Relaxed structures: ScInGa2O6

One point defect at a time was put into ScInGa2O6: O vacancy (next to 4 Ga); O vacancy (next to 1 Ga and 3 In); Ga vacancy (6-fold site). The perfect cell has 30 atoms. Its lattice was held, and the atoms relaxed.

A neutral O vacancy (next to 4 Ga) in ScInGa2O6 (P3m1), 30-atom cell, relaxed in PBEsol (VASP):
{"group": "P31m", "cell": {"a": 5.741, "c": 12.157}, "sites": [["Ga", "1a", 0, 0, 0.2144], ["Ga", "2b", "1/3", "2/3", 0.2454], ["Ga", "3c", 0, 0.3563, 0.0061], ["In", "3c", 0, 0.3288, 0.489], ["O", "1a", 0, 0, 0.4033], ["O", "2b", "1/3", "2/3", 0.0798], ["O", "2b", "1/3", "2/3", 0.4072], ["O", "3c", 0, 0.3368, 0.7657], ["O", "3c", 0, 0.3386, 0.2426], ["O", "3c", 0, 0.6655, 0.584], ["O", "3c", 0, 0.6819, 0.9372], ["Sc", "3c", 0, 0.6691, 0.7541]]}

A neutral O vacancy (next to 1 Ga and 3 In) in ScInGa2O6 (P3m1), 30-atom cell, relaxed in PBEsol (VASP):
{"group": "P31m", "cell": {"a": 5.741, "c": 12.157}, "sites": [["Ga", "1a", 0, 0, 0.2249], ["Ga", "2b", "1/3", "2/3", 0.2461], ["Ga", "3c", 0, 0.3391, 0.0028], ["In", "3c", 0, 0.3153, 0.488], ["O", "1a", 0, 0, 0.0711], ["O", "2b", "1/3", "2/3", 0.0868], ["O", "2b", "1/3", "2/3", 0.4043], ["O", "3c", 0, 0.3186, 0.252], ["O", "3c", 0, 0.3278, 0.7642], ["O", "3c", 0, 0.6472, 0.5829], ["O", "3c", 0, 0.6568, 0.933], ["Sc", "3c", 0, 0.663, 0.752]]}
